Relaxed structures: TiSn3SSe7

In TiSn3SSe7, one Se atom in 14 (site 3 of 7) was replaced by As, Sb or Te. All runs used one cell of 24 atoms, in which the atoms and the lattice relaxed.

TiSn3SSe7 (Pm), relaxed in rVV10:
{"group": "Pm", "cell": {"a": 6.727, "b": 3.854, "c": 11.844, "beta": 90.26}, "sites": [["S", "1a", 0.314, 0, 0.3818], ["Se", "1a", 0.3297, 0, 0.862], ["Se", "1a", 0.6652, 0, 0.138], ["Se", "1a", 0.697, 0, 0.6276], ["Se", "1b", 0.1424, 0.5, 0.6226], ["Se", "1b", 0.1697, 0.5, 0.139], ["Se", "1b", 0.8323, 0.5, 0.8639], ["Se", "1b", 0.8414, 0.5, 0.3704], ["Sn", "1a", 0.0002, 0, 0.0023], ["Sn", "1b", 0.4958, 0.5, 0.5079], ["Sn", "1b", 0.4987, 0.5, 0.9996], ["Ti", "1a", 0.0137, 0, 0.4849]]}

TiSn3SSe7 (Pm), relaxed in HSE06+D3(BJ):
{"group": "Pm", "cell": {"a": 6.441, "b": 3.703, "c": 11.839, "beta": 90.74}, "sites": [["S", "1a", 0.3283, 0, 0.3814], ["Se", "1a", 0.3282, 0, 0.8665], ["Se", "1a", 0.6671, 0, 0.1348], ["Se", "1a", 0.6826, 0, 0.6246], ["Se", "1b", 0.1442, 0.5, 0.6229], ["Se", "1b", 0.1714, 0.5, 0.136], ["Se", "1b", 0.8312, 0.5, 0.8678], ["Se", "1b", 0.8414, 0.5, 0.3714], ["Sn", "1a", 0.9999, 0, 0.0026], ["Sn", "1b", 0.4938, 0.5, 0.5044], ["Sn", "1b", 0.4992, 0.5, 0.0001], ["Ti", "1a", 0.0127, 0, 0.4874]]}

As substituting for Se (site 3 of 7) in TiSn3SSe7 (Pm), 1 in 14, relaxed in r2SCAN+D3(BJ):
24
Lattice="0 -7.4566 0 6.5211 -3.7283 0.0165 0.0353 3.7283 12.245" pbc="T T T"
Sn 3.271 -5.592 0.009
Sn 0.024 -3.692 0.032
Sn 0.024 -0.036 0.032
Se 5.425 -9.321 1.588
Se 2.2 -7.436 1.652
Se 5.392 -5.592 1.679
Se 2.2 -3.749 1.652
Se 1.049 -5.592 4.591
Se 1.058 -1.864 4.601
S 4.425 -7.46 4.736
S 4.425 -3.725 4.736
Ti 6.46 -7.453 5.998
Ti 6.46 -3.732 5.998
Sn 3.294 -5.592 6.175
Sn 3.307 -1.864 6.192
Se 5.576 -5.592 7.593
Se 2.054 -3.731 7.627
Se 5.592 -1.864 7.601
Se 2.054 0.003 7.627
Se 4.408 -3.72 10.647
Se 4.408 -0.008 10.647
As 1.129 1.864 10.579
Se 1.139 -1.864 10.654
Sn 3.27 1.864 12.246

As substituting for Se (site 3 of 7) in TiSn3SSe7 (Pm), 1 in 14, relaxed in rVV10 (doubtful: it relaxed to a cell whose proportions differ from the given one's by over 8%):
24
Lattice="0 -7.7511 0 6.8222 -3.8755 -0.0519 -0.0897 3.8755 11.4622" pbc="T T T"
Se 5.678 -9.689 1.463
Se 2.286 -7.77 1.546
Se 2.286 -3.857 1.546
Se 5.656 -5.813 1.555
Se 0.972 -5.813 4.233
Se 1.091 -1.938 4.327
S 4.651 -7.826 4.417
S 4.651 -3.8 4.417
Ti 6.715 -7.694 5.579
Ti 6.715 -3.933 5.579
Sn 3.373 -5.813 5.721
Sn 3.426 -1.938 5.986
Se 5.764 -5.813 7.149
Se 5.933 -1.938 7.243
Se 1.968 -3.955 7.31
Se 1.968 0.079 7.31
Se 4.449 -3.837 9.734
Se 4.449 -0.038 9.734
As 1.047 1.938 9.694
Se 1.076 -1.938 9.796
Sn 3.341 -5.813 11.315
Sn 6.721 -3.855 11.335
Sn 6.721 -0.021 11.335
Sn 3.317 -1.938 11.418

As substituting for Se (site 3 of 7) in TiSn3SSe7 (Pm), 1 in 14, relaxed in HSE06+D3(BJ):
24
Lattice="0 -7.3198 0 6.4999 -3.6599 0.0137 0.0313 3.6599 11.6527" pbc="T T T"
Sn 0.012 -3.618 0.04
Sn 0.012 -0.042 0.04
Se 5.384 -9.15 1.553
Se 2.198 -7.318 1.606
Se 2.198 -3.662 1.606
Se 5.378 -5.49 1.664
Se 0.943 -5.49 4.274
Se 1.081 -1.83 4.388
S 4.396 -7.315 4.461
S 4.396 -3.664 4.461
Ti 6.446 -7.274 5.758
Sn 3.194 -5.49 5.785
Ti 6.446 -3.706 5.758
Sn 3.374 -1.83 5.951
Se 5.485 -5.49 7.273
Se 2.062 -3.67 7.337
Se 5.632 -1.83 7.348
Se 2.062 0.01 7.337
As 1.158 1.83 9.964
Se 4.421 -3.632 10.054
Se 1.124 -1.83 10.06
Se 4.421 -0.028 10.054
Sn 3.259 -5.49 11.572
Sn 3.292 -1.83 11.652

Te substituting for Se (site 3 of 7) in TiSn3SSe7 (Pm), 1 in 14, relaxed in r2SCAN+D3(BJ):
24
Lattice="0 -7.5184 0 6.5698 -3.7592 0.0235 0.0373 3.7592 12.3602" pbc="T T T"
Sn 6.566 -7.531 0.118
Sn 3.293 -5.639 0.052
Sn 6.566 -3.747 0.118
Sn 3.308 -1.88 0.079
Se 5.463 -9.398 1.702
Se 2.201 -7.514 1.663
Se 5.457 -5.639 1.685
Se 2.201 -3.764 1.663
Se 1.083 -5.639 4.646
Se 1.047 -1.88 4.615
S 4.462 -7.504 4.765
S 4.462 -3.774 4.765
Ti 6.504 -7.53 6.012
Ti 6.504 -3.748 6.012
Sn 3.319 -1.88 6.166
Sn 3.346 -5.639 6.255
Se 5.639 -5.639 7.628
Se 2.079 -3.735 7.633
Se 5.603 -1.88 7.596
Se 2.079 -0.024 7.633
Te 1.143 1.88 10.588
Se 4.449 -3.769 10.846
Se 1.128 -1.88 10.845
Se 4.449 0.01 10.846

Te substituting for Se (site 3 of 7) in TiSn3SSe7 (Pm), 1 in 14, relaxed in rVV10:
24
Lattice="0 -7.7437 0 6.768 -3.8718 0.0164 0.0265 3.8718 11.9353" pbc="T T T"
Sn 3.395 -5.808 0.022
Sn 3.421 -9.68 0.055
Sn 6.761 -7.761 0.097
Sn 6.761 -3.855 0.097
Se 5.63 -9.68 1.714
Se 2.277 -7.74 1.676
Se 5.62 -5.808 1.696
Se 2.277 -3.876 1.676
Se 1.085 -5.808 4.435
Se 1.052 -1.936 4.42
S 4.666 -7.734 4.561
S 4.666 -3.881 4.561
Ti 6.683 -7.747 5.801
Ti 6.683 -3.869 5.801
Sn 3.429 -1.936 5.983
Sn 3.42 -5.808 6.063
Se 5.808 -5.808 7.425
Se 5.795 -1.936 7.401
Se 2.061 -3.841 7.451
Se 2.061 -0.03 7.451
Te 1.169 1.936 10.119
Se 4.571 -3.881 10.355
Se 1.151 -1.936 10.367
Se 4.571 0.009 10.355
